Crystal record: Zr3RhPd2Al3 (P-62m)

This crystal was built from Zr3PtPd2Al3 (P-62m) by replacing Pt by Rh.

How was it computed?
We optimised the atoms and lattice with plane-wave r2SCAN in our DFT code, keeping the symmetry. We then ran the hybrid HSE06 (our DFT code) on the result. For comparison we relaxed it with PBEsol (our DFT code) and the machine-learned potential SevenNet-0.

Computing times, on virtual CPUs of a shared AMD EPYC server
Method | k-points | One run
r2SCAN (our DFT code) | 6×6×9 | 51 s on 1 CPU
PBEsol (our DFT code) | 6×6×9 | 37 s on 1 CPU
r2SCAN-L (VASP) | 6×6×9 | not given
LAK (VASP) | 6×6×9 | not given
HSE06 (our DFT code) | 6×6×9 | 59 s on 8 CPUs
SevenNet-0 | n/a | under 1 s on 1 CPU
PBEsol+DMFT (w2dynamics) | 10×6×6 | not given
One run is the wall time to compute the 9-atom cell from scratch, at fixed geometry with those k-points, plus any analysis of its bands, orbitals and charges, which differs between methods. DMFT's k-points and times are for primitive cells, which can have fewer atoms, and one run covers its bands and all the iterations of its loop.

HSE06 tends to make a metal's bands too wide and its moments too large, so a GGA is often nearer to measurement. The density of states is a broadened average over interpolated bands, and can be 20% or more from the value at the Fermi level itself.

Where are the atoms?
data_Zr3RhPd2Al3
_symmetry_space_group_name_H-M 'P-62m'
_symmetry_Int_Tables_number 189
_cell_length_a 7.17
_cell_length_b 7.17
_cell_length_c 3.545
_cell_angle_alpha 90
_cell_angle_beta 90
_cell_angle_gamma 120
loop_
_atom_site_label
_atom_site_fract_x
_atom_site_fract_y
_atom_site_fract_z
Al1 0 0.2544 0.5
Zr1 0 0.5994 0
Pd1 0.3333 0.6667 0.5
Rh1 0 0 0

What does the calculation predict?
Property | Method and value
Formation energy (eV/atom) | r2SCAN gives −0.838, PBEsol gives −0.798, SevenNet-0 gives −0.817
Volume per atom (Å³) | r2SCAN gives 17.54, PBEsol gives 17.20, SevenNet-0 gives 17.65
Bulk modulus (GPa) | PBEsol gives 151, SevenNet-0 gives 133
Density of states at E_F (states/eV per atom) | r2SCAN gives 0.58, HSE06 gives 0.47, PBEsol gives 0.64
Shear modulus (GPa) | PBEsol gives 50, SevenNet-0 gives 23
Debye temperature from elasticity (K) | PBEsol gives 341, SevenNet-0 gives 237
Highest phonon at Γ (cm⁻¹) | PBEsol gives 314, SevenNet-0 gives 287

It has no band gap in r2SCAN. It has none in HSE06 either. Dynamical mean-field theory (PBEsol+DMFT in w2dynamics; U = 5.1 eV and J = 0.7 eV on Pd d; U = 4.5 eV and J = 0.67 eV on Rh d) describes the paramagnet at 600 K. Such results depend on U and J. The paramagnet is a Fermi liquid. It has a mass enhancement of 1.0 and no large unscreened d moment.

What is known of its stability?
At 0 K, PBEsol finds an imaginary vibration in a supercell of 144 atoms, which may only come from too few k-points.